Computed properties of Li3Nb2Ir3B (R3m)

Li3Nb2Ir3B was modelled from Li3Zr2Ir3B (R3m; itself made from Zr2Ir6B by substitution) by replacing Zr by Nb.

We optimised the atoms and lattice with plane-wave PBEsol in VASP, keeping the symmetry. For comparison we relaxed it with the machine-learned potential PET-OMat-S.

Computing times, on virtual CPUs of a shared server
Method | k-points | One run
PBEsol (VASP) | 7×7×7 | 3.3 min on 1 CPU
PET-OMat-S | n/a | under 1 s on 1 CPU
One run is the wall time to compute the 9-atom cell from scratch, at fixed geometry with those k-points, plus any analysis of its bands, orbitals and charges, which differs between methods.

The density of states is a broadened average over interpolated bands, and can be 20% or more from the value at the Fermi level itself.

Trigonal, R3m (No. 160, hexagonal axes), with a = 5.557 Å, c = 12.998 Å
Li 9b (0.1998, 0.3997, 0.0778)
B 3a (0, 0, 0.0301)
Nb 3a (0, 0, 0.2080), 3a (0, 0, 0.7592)
Ir 9b (0.0034, 0.5017, 0.2565)

Property | Method and value
Formation energy (eV/atom) | PBEsol gives −0.140, PET-OMat-S gives −0.175
Volume per atom (Å³) | PBEsol gives 12.87, PET-OMat-S gives 13.25
Bulk modulus (GPa) | PET-OMat-S gives 175
Density of states at E_F (states/eV per atom) | PBEsol gives 0.52

It has no band gap in PBEsol, and the states at the Fermi level are mainly Nb d and Ir d.

At 0 K, PET-OMat-S finds no imaginary vibration in a supercell of 72 atoms.